Relaxed structures: ZrTaNbMoS8

In ZrTaNbMoS8, every Mo atom was replaced by W or Re. Each began in the structure of ZrTaNbMoS8, and the atoms and the lattice relaxed within its symmetry.

ZrTaNbMoS8 (Cm), relaxed in r2SCAN+D3(BJ) (VASP):
{"group": "Cm", "cell": {"a": 25.085, "b": 3.346, "c": 5.806, "beta": 103.28}, "sites": [["Mo", "2a", 0.3749, 0, 0.7093], ["Nb", "2a", 0.1251, 0, 0.7885], ["S", "2a", 0.0588, 0, 0.4034], ["S", "2a", 0.0612, 0.5, 0.8856], ["S", "2a", 0.1888, 0.5, 0.0126], ["S", "2a", 0.1912, 0, 0.5345], ["S", "2a", 0.3126, 0, 0.9758], ["S", "2a", 0.3136, 0.5, 0.4831], ["S", "2a", 0.4363, 0.5, 0.6057], ["S", "2a", 0.4375, 0, 0.099], ["Ta", "2a", 0.3751, 0.5, 0.204], ["Zr", "2a", 0.1249, 0.5, 0.2986]]}

ZrTaNbMoS8 (Cm), relaxed in rev-vdW-DF2 (VASP):
{"group": "Cm", "cell": {"a": 25.031, "b": 3.339, "c": 5.794, "beta": 103.24}, "sites": [["Mo", "2a", 0.1251, 0.5, 0.2907], ["Nb", "2a", 0.3749, 0.5, 0.2114], ["S", "2a", 0.0617, 0.5, 0.9005], ["S", "2a", 0.0629, 0, 0.3928], ["S", "2a", 0.1872, 0, 0.5169], ["S", "2a", 0.1882, 0.5, 0.025], ["S", "2a", 0.308, 0.5, 0.4651], ["S", "2a", 0.3105, 0, 0.9871], ["S", "2a", 0.4396, 0, 0.1156], ["S", "2a", 0.442, 0.5, 0.5977], ["Ta", "2a", 0.1249, 0, 0.795], ["Zr", "2a", 0.3751, 0, 0.7021]]}

ZrTaNbWS8 (Cm), relaxed in rev-vdW-DF2 (VASP):
{"group": "Cm", "cell": {"a": 25.11, "b": 3.334, "c": 5.791, "beta": 103.23}, "sites": [["Nb", "2a", 0.125, 0, 0.7884], ["S", "2a", 0.0582, 0, 0.4023], ["S", "2a", 0.0605, 0.5, 0.8848], ["S", "2a", 0.1893, 0.5, 0.0132], ["S", "2a", 0.1918, 0, 0.5351], ["S", "2a", 0.3118, 0, 0.9739], ["S", "2a", 0.3129, 0.5, 0.4836], ["S", "2a", 0.4371, 0.5, 0.6078], ["S", "2a", 0.4383, 0, 0.0988], ["Ta", "2a", 0.3751, 0.5, 0.2039], ["W", "2a", 0.3749, 0, 0.7103], ["Zr", "2a", 0.1249, 0.5, 0.298]]}

ZrTaNbReS8 (Cm), relaxed in r2SCAN+D3(BJ) (VASP):
{"group": "Cm", "cell": {"a": 25.192, "b": 3.314, "c": 5.75, "beta": 102.94}, "sites": [["Nb", "2a", 0.1249, 0, 0.7867], ["Re", "2a", 0.3751, 0, 0.7103], ["S", "2a", 0.0584, 0, 0.4014], ["S", "2a", 0.0611, 0.5, 0.885], ["S", "2a", 0.1886, 0.5, 0.012], ["S", "2a", 0.1911, 0, 0.5314], ["S", "2a", 0.3126, 0, 0.9731], ["S", "2a", 0.3139, 0.5, 0.4882], ["S", "2a", 0.4364, 0.5, 0.6089], ["S", "2a", 0.4378, 0, 0.0953], ["Ta", "2a", 0.3753, 0.5, 0.2098], ["Zr", "2a", 0.1247, 0.5, 0.2979]]}

ZrTaNbReS8 (Cm), relaxed in rev-vdW-DF2 (VASP):
{"group": "Cm", "cell": {"a": 25.127, "b": 3.31, "c": 5.739, "beta": 102.89}, "sites": [["Nb", "2a", 0.1249, 0, 0.7876], ["Re", "2a", 0.3752, 0, 0.7106], ["S", "2a", 0.0576, 0, 0.401], ["S", "2a", 0.0603, 0.5, 0.8842], ["S", "2a", 0.1894, 0.5, 0.0124], ["S", "2a", 0.1919, 0, 0.5318], ["S", "2a", 0.3117, 0, 0.9725], ["S", "2a", 0.3131, 0.5, 0.4878], ["S", "2a", 0.4373, 0.5, 0.6096], ["S", "2a", 0.4386, 0, 0.0959], ["Ta", "2a", 0.3753, 0.5, 0.2091], ["Zr", "2a", 0.1246, 0.5, 0.2974]]}
